Relaxed structures: Co8Pd

One point defect at a time was put into Co8Pd: Co vacancy (next to 11 Co and 1 Pd); Pd-on-Co antisite (next to 11 Co and 1 Pd). The perfect cell has 27 atoms. Its lattice was held, and the atoms relaxed.

A neutral Co vacancy (next to 11 Co and 1 Pd) in Co8Pd (I4/mmm), 27-atom cell, spin-polarized, relaxed in r2SCAN:
{"group": "Imm2", "cell": {"a": 7.587, "b": 10.646, "c": 7.587}, "sites": [["Co", "2a", 0, 0, 0.3327], ["Co", "4c", 0.1622, 0.5, 0.5007], ["Co", "4c", 0.1726, 0.5, 0.8289], ["Co", "4c", 0.1754, 0.5, 0.1776], ["Co", "4d", 0, 0.3324, 0.3395], ["Co", "4d", 0, 0.3326, 0.6628], ["Co", "8e", 0.1602, 0.1644, 0.5007], ["Co", "8e", 0.1712, 0.1651, 0.1701], ["Co", "8e", 0.1748, 0.1707, 0.8288], ["Pd", "2a", 0, 0, 0.9845], ["Pd", "4d", 0, 0.3353, 0.0026]]}

A neutral Co vacancy (next to 11 Co and 1 Pd) in Co8Pd (I4/mmm), 27-atom cell, spin-polarized, relaxed in PBEsol:
{"group": "Imm2", "cell": {"a": 7.479, "b": 10.575, "c": 7.479}, "sites": [["Co", "2a", 0, 0, 0.3334], ["Co", "4c", 0.1612, 0.5, 0.5013], ["Co", "4c", 0.1745, 0.5, 0.8277], ["Co", "4c", 0.177, 0.5, 0.1765], ["Co", "4d", 0, 0.3325, 0.6616], ["Co", "4d", 0, 0.3336, 0.3416], ["Co", "8e", 0.159, 0.1644, 0.5006], ["Co", "8e", 0.173, 0.1651, 0.1722], ["Co", "8e", 0.177, 0.1699, 0.8268], ["Pd", "2a", 0, 0, 0.9859], ["Pd", "4d", 0, 0.3342, 0.0023]]}

A neutral Pd-on-Co antisite (next to 11 Co and 1 Pd) in Co8Pd (I4/mmm), 27-atom cell, spin-polarized, relaxed in r2SCAN:
{"group": "Imm2", "cell": {"a": 7.587, "b": 10.646, "c": 7.587}, "sites": [["Co", "2a", 0, 0, 0.3328], ["Co", "4c", 0.161, 0.5, 0.5017], ["Co", "4c", 0.1652, 0.5, 0.1759], ["Co", "4c", 0.1725, 0.5, 0.8282], ["Co", "4d", 0, 0.3334, 0.6622], ["Co", "4d", 0, 0.3339, 0.3382], ["Co", "8e", 0.1635, 0.1707, 0.4962], ["Co", "8e", 0.173, 0.1665, 0.1724], ["Co", "8e", 0.1779, 0.1684, 0.8292], ["Pd", "2a", 0, 0, 0.0039], ["Pd", "2a", 0, 0, 0.6602], ["Pd", "4d", 0, 0.3325, 0.9997]]}

A neutral Pd-on-Co antisite (next to 11 Co and 1 Pd) in Co8Pd (I4/mmm), 27-atom cell, spin-polarized, relaxed in PBEsol:
{"group": "Imm2", "cell": {"a": 7.479, "b": 10.575, "c": 7.479}, "sites": [["Co", "2a", 0, 0, 0.3329], ["Co", "4c", 0.1602, 0.5, 0.5021], ["Co", "4c", 0.1645, 0.5, 0.1754], ["Co", "4c", 0.1735, 0.5, 0.8278], ["Co", "4d", 0, 0.3328, 0.6614], ["Co", "4d", 0, 0.3344, 0.3395], ["Co", "8e", 0.163, 0.1709, 0.4958], ["Co", "8e", 0.1746, 0.1663, 0.1732], ["Co", "8e", 0.1785, 0.168, 0.8286], ["Pd", "2a", 0, 0, 0.0045], ["Pd", "2a", 0, 0, 0.6606], ["Pd", "4d", 0, 0.3319, 0.9996]]}
